Relaxed structures: TaMoS4

In TaMoS4, one Ta atom in 6 was replaced by Cr, Sb or Re. All runs used one cell of 36 atoms, in which the atoms and the lattice relaxed.

TaMoS4 (P-3m1), relaxed in r2SCAN+rVV10 (VASP):
{"group": "P-3m1", "cell": {"a": 3.254, "c": 24.694}, "sites": [["Mo", "2d", "1/3", "2/3", 0.124], ["S", "2d", "1/3", "2/3", 0.3101], ["S", "2d", "1/3", "2/3", 0.4377], ["S", "2d", "1/3", "2/3", 0.814], ["S", "2d", "1/3", "2/3", 0.9379], ["Ta", "2d", "1/3", "2/3", 0.626]]}

Cr substituting for Ta in TaMoS4 (P-3m1), 1 in 6, spin-polarized, relaxed in PBE+D3(BJ) (VASP):
{"group": "P31m", "cell": {"a": 5.559, "c": 24.002}, "sites": [["Cr", "1a", 0, 0, 0.626], ["Mo", "1a", 0, 0, 0.124], ["Mo", "2b", "1/3", "2/3", 0.124], ["Mo", "3c", 0, 0.3334, 0.8752], ["S", "1a", 0, 0, 0.3083], ["S", "1a", 0, 0, 0.4413], ["S", "1a", 0, 0, 0.811], ["S", "1a", 0, 0, 0.9395], ["S", "2b", "1/3", "2/3", 0.3083], ["S", "2b", "1/3", "2/3", 0.4415], ["S", "2b", "1/3", "2/3", 0.8108], ["S", "2b", "1/3", "2/3", 0.9395], ["S", "3c", 0, 0.319, 0.5617], ["S", "3c", 0, 0.3194, 0.6901], ["S", "3c", 0, 0.3333, 0.1884], ["S", "3c", 0, 0.3333, 0.0598], ["Ta", "2b", "1/3", "2/3", 0.6258], ["Ta", "3c", 0, 0.3334, 0.375]]}

Sb substituting for Ta in TaMoS4 (P-3m1), 1 in 6, relaxed in PBE+D3(BJ) (VASP):
{"group": "P31m", "cell": {"a": 5.631, "c": 24.044}, "sites": [["Mo", "1a", 0, 0, 0.1242], ["Mo", "2b", "1/3", "2/3", 0.1242], ["Mo", "3c", 0, 0.3332, 0.8766], ["S", "1a", 0, 0, 0.3079], ["S", "1a", 0, 0, 0.4397], ["S", "1a", 0, 0, 0.8127], ["S", "1a", 0, 0, 0.9402], ["S", "2b", "1/3", "2/3", 0.308], ["S", "2b", "1/3", "2/3", 0.4394], ["S", "2b", "1/3", "2/3", 0.8129], ["S", "2b", "1/3", "2/3", 0.9402], ["S", "3c", 0, 0.3333, 0.0606], ["S", "3c", 0, 0.3333, 0.1879], ["S", "3c", 0, 0.3615, 0.6941], ["S", "3c", 0, 0.3622, 0.5569], ["Sb", "1a", 0, 0, 0.6251], ["Ta", "2b", "1/3", "2/3", 0.6255], ["Ta", "3c", 0, 0.3331, 0.3738]]}

Re substituting for Ta in TaMoS4 (P-3m1), 1 in 6, relaxed in PBE+D3(BJ) (VASP):
{"group": "P31m", "cell": {"a": 5.557, "c": 24.013}, "sites": [["Mo", "1a", 0, 0, 0.1241], ["Mo", "2b", "1/3", "2/3", 0.1241], ["Mo", "3c", 0, 0.3333, 0.8753], ["Re", "1a", 0, 0, 0.6261], ["S", "1a", 0, 0, 0.308], ["S", "1a", 0, 0, 0.4411], ["S", "1a", 0, 0, 0.811], ["S", "1a", 0, 0, 0.9395], ["S", "2b", "1/3", "2/3", 0.3081], ["S", "2b", "1/3", "2/3", 0.4411], ["S", "2b", "1/3", "2/3", 0.8109], ["S", "2b", "1/3", "2/3", 0.9395], ["S", "3c", 0, 0.3256, 0.5606], ["S", "3c", 0, 0.326, 0.6915], ["S", "3c", 0, 0.3333, 0.1884], ["S", "3c", 0, 0.3333, 0.0598], ["Ta", "2b", "1/3", "2/3", 0.626], ["Ta", "3c", 0, 0.3333, 0.3747]]}
